Zr5CoAl3 (P63/mcm)

The starting structure is that of Zr5CuSn3 (P63/mcm), with Cu replaced by Co, and Sn replaced by Al.

Method
VASP relaxed the atoms and the lattice in PBE, with PBE PAW potentials (Al, Co, Zr_sv), a 520 eV cutoff, Gaussian smearing of 0.1 eV and 4×4×5 k-points along the computed cell's own vectors. The spins are collinear and spin–orbit coupling is left out, so no moment has an orbital part. An atom's moment is the part within a sphere round it, so the atoms' moments needn't add up to the cell's.

Computing times, on virtual CPUs of a shared server
Method | k-points | Work | Runs | Total CPU time
PBE (VASP) | 4×4×5 | 1 cell of 18 atoms, relaxed | 4 | 75 min
A total includes any relaxation, mostly from another method's geometry, and further runs for band edges, spin states, other properties or references, whose cells and meshes can differ.

The PBE formation energy is against the pure elements, each relaxed by the same method, and has no fitted corrections. In a test on known compounds, such values lay typically 0.05 eV per atom from measured enthalpies, and over 0.18 in one case of ten. It doesn't show whether the crystal is stable against other compounds.

Structure
The crystal is hexagonal (P63/mcm). Its 18-atom cell in extended XYZ format, in Å:
18
Lattice="8.513 0 0 -4.2565 7.3725 0 0 0 5.6175" pbc="T T T"
Al 3.343 0 4.213
Al -1.672 2.895 4.213
Al 2.585 4.477 4.213
Al 5.17 0 1.404
Al -2.585 4.477 1.404
Al 1.672 2.895 1.404
Co 0 0 0
Co 0 0 2.809
Zr 0 4.915 0
Zr 4.257 2.457 0
Zr 4.257 2.457 2.809
Zr 0 4.915 2.809
Zr 6.352 0 4.213
Zr -3.176 5.501 4.213
Zr 1.081 1.872 4.213
Zr 2.161 0 1.404
Zr -1.081 1.872 1.404
Zr 3.176 5.501 1.404

Spin moments in μB, in the same order of atoms:
PBE: 0.00 0.00 0.00 0.00 0.00 0.00 0.00 0.00 0.00 0.00 0.00 0.00 0.00 0.00 0.00 0.00 0.00 0.00

Results
Property | Method and value
Net spin moment of the 18-atom cell | PBE gives 0.00 μB
Formation energy | PBE gives −0.353 eV/atom
Volume | PBE gives 19.59 Å³ per atom

In PBE the state given has no atom with a moment of 0.1 μB or more, and no gap or one of under 0.1 eV. Its spins started with sizes of 2.5 μB on Co. The crystal was first relaxed from a start with parallel spins, and one other pattern of signs was then tried at that geometry. That ended with much the same moments as the first. An order that wasn't tried may lie lower. The relaxation kept the symmetry of the atoms and their starting spins. Any distortions of under 0.02 Å were then averaged out.